Relaxed structures: GeTe

In GeTe, one Ge atom in 16 was replaced by Be or Rh. All runs used one cell of 32 atoms, in which the atoms and the lattice relaxed.

GeTe (R3m), relaxed in r2SCAN:
{"group": "R3m", "cell": {"a": 4.187, "c": 11.107}, "sites": [["Ge", "3a", 0, 0, 0.0004], ["Te", "3a", 0, 0, 0.463]]}

Be substituting for Ge in GeTe (R3m), 1 in 16, relaxed in r2SCAN:
{"group": "R3m", "cell": {"a": 16.669, "c": 11.246}, "sites": [["Be", "3a", 0, 0, 0.0831], ["Ge", "9b", 0.0831, 0.1662, 0.6637], ["Ge", "9b", 0.1683, 0.3365, 0.3312], ["Ge", "9b", 0.1685, 0.0842, 0.3334], ["Ge", "18c", 0.0851, 0.4165, 0.6651], ["Te", "3a", 0, 0, 0.4604], ["Te", "9b", 0.001, 0.5005, 0.4608], ["Te", "9b", 0.0811, 0.1622, 0.1243], ["Te", "9b", 0.1659, 0.0829, 0.7921], ["Te", "18c", 0.0813, 0.4144, 0.1273]]}

Be substituting for Ge in GeTe (R3m), 1 in 16, relaxed in PBEsol:
{"group": "R3m", "cell": {"a": 16.584, "c": 10.599}, "sites": [["Be", "3a", 0, 0, 0.0763], ["Ge", "9b", 0.083, 0.1659, 0.6589], ["Ge", "9b", 0.1681, 0.0841, 0.327], ["Ge", "9b", 0.1689, 0.3379, 0.3258], ["Ge", "18c", 0.0846, 0.4163, 0.6589], ["Te", "3a", 0, 0, 0.4666], ["Te", "9b", 0.001, 0.5005, 0.4673], ["Te", "9b", 0.0808, 0.1617, 0.1288], ["Te", "9b", 0.1661, 0.0831, 0.7992], ["Te", "18c", 0.0001, 0.2518, 0.4661]]}

Rh substituting for Ge in GeTe (R3m), 1 in 16, relaxed in r2SCAN:
{"group": "R3m", "cell": {"a": 16.65, "c": 10.7}, "sites": [["Ge", "9b", 0.0022, 0.5011, 0.993], ["Ge", "9b", 0.0818, 0.1635, 0.6678], ["Ge", "9b", 0.1667, 0.0833, 0.3286], ["Ge", "18c", 0.002, 0.2516, 0.9992], ["Rh", "3a", 0, 0, 0.9776], ["Te", "3a", 0, 0, 0.4669], ["Te", "9b", 0.0008, 0.5004, 0.4679], ["Te", "9b", 0.0792, 0.1584, 0.1251], ["Te", "9b", 0.155, 0.0775, 0.8137], ["Te", "18c", 0.0011, 0.25, 0.4644]]}

Rh substituting for Ge in GeTe (R3m), 1 in 16, relaxed in PBEsol:
{"group": "R3m", "cell": {"a": 16.526, "c": 10.301}, "sites": [["Ge", "9b", 0.0011, 0.5005, 0.9863], ["Ge", "9b", 0.0819, 0.1638, 0.6606], ["Ge", "9b", 0.1682, 0.0841, 0.3253], ["Ge", "18c", 0.0026, 0.252, 0.9941], ["Rh", "3a", 0, 0, 0.9786], ["Te", "3a", 0, 0, 0.4729], ["Te", "9b", 0.0004, 0.5002, 0.4725], ["Te", "9b", 0.0786, 0.1573, 0.1295], ["Te", "9b", 0.155, 0.0775, 0.8173], ["Te", "18c", 0.0013, 0.2505, 0.4706]]}
